Relaxed structures: Ru7CuAl6

The amount of Cd in Ru7CuAl6 was varied, by putting it in place of one Al atom (site 1 of 3) in cells of 28 and 14 atoms. In each cell the atoms and the lattice relaxed.

Ru7CuAl6 (P4/mmm), relaxed in HISS:
{"group": "P4/mmm", "cell": {"a": 2.962, "c": 20.612}, "sites": [["Al", "2g", 0, 0, 0.1432], ["Al", "2g", 0, 0, 0.2853], ["Al", "2g", 0, 0, 0.4281], ["Cu", "1a", 0, 0, 0], ["Ru", "1d", 0.5, 0.5, 0.5], ["Ru", "2h", 0.5, 0.5, 0.0709], ["Ru", "2h", 0.5, 0.5, 0.2127], ["Ru", "2h", 0.5, 0.5, 0.3558]]}

Cd substituting for Al (site 1 of 3) in Ru7CuAl6 (P4/mmm), 8.33% Cd, relaxed in r2SCAN:
28
Lattice="-2.9857 2.9857 0 -2.9857 -2.9857 0 2.9857 0 21.0465" pbc="T T T"
Cu -2.986 0 0.019
Cu 0 0 0.016
Ru -1.493 -1.493 1.468
Ru -1.493 1.493 1.468
Al -2.986 0 2.978
Al 0 0 2.978
Ru -1.493 -1.493 4.448
Ru -1.493 1.493 4.448
Al -2.986 0 5.933
Al 0 0 5.932
Ru -1.493 -1.493 7.411
Ru -1.493 1.493 7.411
Al -2.986 0 8.904
Al 0 0 8.894
Ru -1.493 -1.493 10.38
Ru -1.493 1.493 10.38
Al -2.986 0 12.036
Cd 0 0 12.036
Ru -1.493 -1.493 13.698
Ru -1.493 1.493 13.698
Al -2.986 0 15.163
Al 0 0 15.17
Ru -1.493 -1.493 16.649
Ru -1.493 1.493 16.649
Al -2.986 0 18.109
Al 0 0 18.111
Ru -1.493 -1.493 19.609
Ru -1.493 1.493 19.609

Cd substituting for Al (site 1 of 3) in Ru7CuAl6 (P4/mmm), 8.33% Cd, relaxed in PBEsol:
28
Lattice="-2.9786 2.9786 0 -2.9786 -2.9786 0 2.9786 0 20.9757" pbc="T T T"
Cu -2.979 0 0.018
Cu 0 0 0.015
Ru -1.489 -1.489 1.456
Ru -1.489 1.489 1.456
Al -2.979 0 2.961
Al 0 0 2.961
Ru -1.489 -1.489 4.431
Ru -1.489 1.489 4.431
Al -2.979 0 5.912
Al 0 0 5.911
Ru -1.489 -1.489 7.388
Ru -1.489 1.489 7.388
Al -2.979 0 8.879
Al 0 0 8.869
Ru -1.489 -1.489 10.349
Ru -1.489 1.489 10.349
Al -2.979 0 11.997
Cd 0 0 11.996
Ru -1.489 -1.489 13.65
Ru -1.489 1.489 13.65
Al -2.979 0 15.108
Al 0 0 15.116
Ru -1.489 -1.489 16.594
Ru -1.489 1.489 16.594
Al -2.979 0 18.054
Al 0 0 18.056
Ru -1.489 -1.489 19.547
Ru -1.489 1.489 19.547

Cd substituting for Al (site 1 of 3) in Ru7CuAl6 (P4/mmm), 8.33% Cd, relaxed in HSE06:
28
Lattice="-2.9801 2.9801 0 -2.9801 -2.9801 0 2.9801 0 20.9323" pbc="T T T"
Cu -2.98 0 0.018
Cu 0 0 0.015
Ru -1.49 -1.49 1.476
Ru -1.49 1.49 1.476
Al -2.98 0 2.968
Al 0 0 2.969
Ru -1.49 -1.49 4.418
Ru -1.49 1.49 4.418
Al -2.98 0 5.905
Al 0 0 5.903
Ru -1.49 -1.49 7.367
Ru -1.49 1.49 7.367
Al 0 0 8.839
Al -2.98 0 8.852
Ru -1.49 -1.49 10.327
Ru -1.49 1.49 10.327
Al -2.98 0 11.968
Cd 0 0 11.97
Ru -1.49 -1.49 13.626
Ru -1.49 1.49 13.626
Al -2.98 0 15.079
Al 0 0 15.084
Ru -1.49 -1.49 16.562
Ru -1.49 1.49 16.562
Al -2.98 0 18.007
Al 0 0 18.01
Ru -1.49 -1.49 19.49
Ru -1.49 1.49 19.49

Cd substituting for Al (site 1 of 3) in Ru7CuAl6 (P4/mmm), 8.33% Cd, relaxed in HISS:
28
Lattice="-2.9738 2.9738 0 -2.9738 -2.9738 0 2.9738 0 20.8073" pbc="T T T"
Cu -2.974 0 0.016
Cu 0 0 0.014
Ru -1.487 -1.487 1.465
Ru -1.487 1.487 1.465
Al -2.974 0 2.954
Al 0 0 2.957
Ru -1.487 -1.487 4.391
Ru -1.487 1.487 4.391
Al -2.974 0 5.878
Al 0 0 5.877
Ru -1.487 -1.487 7.333
Ru -1.487 1.487 7.333
Al -2.974 0 8.811
Al 0 0 8.795
Ru -1.487 -1.487 10.275
Ru -1.487 1.487 10.275
Al -2.974 0 11.9
Cd 0 0 11.9
Ru -1.487 -1.487 13.537
Ru -1.487 1.487 13.537
Al -2.974 0 14.97
Al 0 0 14.978
Ru -1.487 -1.487 16.455
Ru -1.487 1.487 16.455
Al -2.974 0 17.891
Al 0 0 17.898
Ru -1.487 -1.487 19.373
Ru -1.487 1.487 19.373

Cd substituting for Al (site 1 of 3) in Ru7CuAl6 (P4/mmm), 16.7% Cd, relaxed in r2SCAN:
14
Lattice="2.98 0 0 0 2.98 0 0 0 21.4776" pbc="T T T"
Cu 0 0 0.044
Ru 1.49 1.49 1.498
Al 0 0 3.012
Ru 1.49 1.49 4.492
Al 0 0 5.973
Ru 1.49 1.49 7.454
Al 0 0 8.936
Ru 1.49 1.49 10.402
Cd 0 0 12.283
Ru 1.49 1.49 14.17
Al 0 0 15.618
Ru 1.49 1.49 17.097
Al 0 0 18.566
Ru 1.49 1.49 20.058

Cd substituting for Al (site 1 of 3) in Ru7CuAl6 (P4/mmm), 16.7% Cd, relaxed in PBEsol:
14
Lattice="2.974 0 0 0 2.974 0 0 0 21.356" pbc="T T T"
Cu 0 0 0.041
Ru 1.487 1.487 1.481
Al 0 0 2.989
Ru 1.487 1.487 4.467
Al 0 0 5.944
Ru 1.487 1.487 7.423
Al 0 0 8.904
Ru 1.487 1.487 10.361
Cd 0 0 12.215
Ru 1.487 1.487 14.074
Al 0 0 15.515
Ru 1.487 1.487 16.993
Al 0 0 18.461
Ru 1.487 1.487 19.947

Cd substituting for Al (site 1 of 3) in Ru7CuAl6 (P4/mmm), 16.7% Cd, relaxed in HSE06:
14
Lattice="2.9734 0 0 0 2.9734 0 0 0 21.3871" pbc="T T T"
Cu 0 0 0.044
Ru 1.487 1.487 1.511
Al 0 0 3.014
Ru 1.487 1.487 4.471
Al 0 0 5.951
Ru 1.487 1.487 7.417
Al 0 0 8.888
Ru 1.487 1.487 10.346
Cd 0 0 12.229
Ru 1.487 1.487 14.123
Al 0 0 15.551
Ru 1.487 1.487 17.034
Al 0 0 18.482
Ru 1.487 1.487 19.954

Cd substituting for Al (site 1 of 3) in Ru7CuAl6 (P4/mmm), 16.7% Cd, relaxed in HISS:
14
Lattice="2.9636 0 0 0 2.9636 0 0 0 21.3007" pbc="T T T"
Cu 0 0 0.046
Ru 1.482 1.482 1.511
Al 0 0 3.002
Ru 1.482 1.482 4.44
Al 0 0 5.929
Ru 1.482 1.482 7.384
Al 0 0 8.845
Ru 1.482 1.482 10.319
Cd 0 0 12.181
Ru 1.482 1.482 14.053
Al 0 0 15.493
Ru 1.482 1.482 16.966
Al 0 0 18.405
Ru 1.482 1.482 19.882
